Computed properties of W3Mo3Al2C4 (P3m1)

This crystal was built from Ta3Mo3Al2C4 (P3m1; itself made from Ta3AlC2 by substitution) by replacing Ta by W.

How was it computed?
Our DFT code relaxed the cell in PBEsol, with our DFT code's soft PAW datasets, plane waves to 420 eV, Gaussian smearing of 0.1 eV. That geometry also served for the hybrid HSE06 (our DFT code).

Computing times, on virtual CPUs of a shared Intel Xeon server
Method | k-points | One run
PBEsol (our DFT code) | 12×12×2 | 71 s on 1 CPU
r2SCAN (our DFT code) | 12×12×2 | 2.4 min on 1 CPU
MS1 (VASP) | 12×12×2 | not given
HSE06 (our DFT code) | 11×11×2 | 1.7 min on 6 CPUs
One run is the wall time to compute the 12-atom cell from scratch, at fixed geometry with those k-points, plus any analysis of its bands, orbitals and charges, which differs between methods.

The formation energy's elemental references include diamond-cubic C. HSE06 tends to make a metal's bands too wide and its moments too large, so a GGA is often nearer to measurement. The density of states is a broadened average over interpolated bands, and can be 20% or more from the value at the Fermi level itself.

Where are the atoms?
data_W3Mo3Al2C4
_symmetry_space_group_name_H-M 'P3m1'
_symmetry_Int_Tables_number 156
_cell_length_a 3.022
_cell_length_b 3.022
_cell_length_c 18.566
_cell_angle_alpha 90
_cell_angle_beta 90
_cell_angle_gamma 120
loop_
_atom_site_label
_atom_site_fract_x
_atom_site_fract_y
_atom_site_fract_z
C1 0.6667 0.3333 0.4295
C2 0.6667 0.3333 0.0699
C3 0.3333 0.6667 0.5707
C4 0.3333 0.6667 0.9292
Al1 0 0 0.2498
Al2 0 0 0.751
Mo1 0.6667 0.3333 0.869
Mo2 0 0 0.5
Mo3 0 0 0.9986
W1 0.3333 0.6667 0.1319
W2 0.6667 0.3333 0.6327
W3 0.3333 0.6667 0.3678

What is known of its stability?
At 0 K, PBEsol finds an imaginary vibration in a supercell of 600 atoms, which may only come from too few k-points.

What does the calculation predict?
Property | Method and value
Formation energy (eV/atom) | PBEsol gives −0.004
Volume per atom (Å³) | PBEsol gives 12.24
Bulk modulus (GPa) | PBEsol gives 242
Density of states within 0.4 eV of E_F (states/eV per atom) | PBEsol gives 0.72, HSE06 gives 0.59

It has no band gap in PBEsol, and the states at the Fermi level are mainly Mo d and W d. It has none in HSE06 either.